Relaxed structures: GaN

In strained GaN, one Ga atom in 18 was replaced by Sb, Ta or W. All runs used one cell of 36 atoms, in which the atoms and the lattice normal to the strained plane relaxed.

GaN (P63mc), under +0.75% of biaxial strain in the (0001) plane, relaxed in PBE:
{"group": "P6_3mc", "cell": {"a": 3.243, "c": 5.225}, "sites": [["Ga", "2b", "1/3", "2/3", 0.0033], ["N", "2b", "1/3", "2/3", 0.3817]]}

Sb substituting for Ga in GaN (P63mc), under +0.75% of biaxial strain in the (0001) plane, 1 in 18, relaxed in PBE:
{"group": "R3m", "cell": {"a": 9.728, "c": 15.991}, "sites": [["Ga", "3a", 0, 0, 0.2211], ["Ga", "3a", 0, 0, 0.5549], ["Ga", "9b", 0.2204, 0.4409, 0.7292], ["Ga", "9b", 0.2207, 0.4414, 0.3853], ["Ga", "9b", 0.222, 0.4441, 0.0558], ["Ga", "18c", 0.0025, 0.3349, 0.2237], ["N", "3a", 0, 0, 0.0439], ["N", "3a", 0, 0, 0.3481], ["N", "3a", 0, 0, 0.6806], ["N", "9b", 0.2136, 0.4273, 0.5078], ["N", "9b", 0.2197, 0.4393, 0.8531], ["N", "9b", 0.222, 0.444, 0.1815], ["N", "18c", 0.0029, 0.3353, 0.6813], ["Sb", "3a", 0, 0, 0.8937]]}

Ta substituting for Ga in GaN (P63mc), under +0.75% of biaxial strain in the (0001) plane, 1 in 18, spin-polarized, relaxed in PBE:
{"group": "R3m", "cell": {"a": 9.728, "c": 15.84}, "sites": [["Ga", "3a", 0, 0, 0.2241], ["Ga", "3a", 0, 0, 0.5581], ["Ga", "9b", 0.2204, 0.4409, 0.3884], ["Ga", "9b", 0.2216, 0.4431, 0.7243], ["Ga", "9b", 0.2216, 0.1108, 0.3908], ["Ga", "18c", 0.001, 0.3376, 0.8911], ["N", "3a", 0, 0, 0.014], ["N", "3a", 0, 0, 0.3496], ["N", "3a", 0, 0, 0.6855], ["N", "9b", 0.2184, 0.4369, 0.5149], ["N", "9b", 0.2213, 0.1106, 0.5163], ["N", "9b", 0.222, 0.111, 0.1827], ["N", "18c", 0.0002, 0.3343, 0.6827], ["Ta", "3a", 0, 0, 0.8839]]}

W substituting for Ga in GaN (P63mc), under +0.75% of biaxial strain in the (0001) plane, 1 in 18, spin-polarized, relaxed in PBE:
{"group": "R3m", "cell": {"a": 9.728, "c": 15.845}, "sites": [["Ga", "3a", 0, 0, 0.2241], ["Ga", "3a", 0, 0, 0.5578], ["Ga", "9b", 0.2208, 0.4416, 0.3883], ["Ga", "9b", 0.2215, 0.4429, 0.7241], ["Ga", "9b", 0.2215, 0.1108, 0.3907], ["Ga", "18c", 0.0014, 0.3376, 0.8911], ["N", "3a", 0, 0, 0.0138], ["N", "3a", 0, 0, 0.3495], ["N", "3a", 0, 0, 0.6847], ["N", "9b", 0.2201, 0.4403, 0.5154], ["N", "9b", 0.2213, 0.1107, 0.5162], ["N", "9b", 0.2219, 0.111, 0.1825], ["N", "18c", 0.0001, 0.3341, 0.6827], ["W", "3a", 0, 0, 0.8851]]}
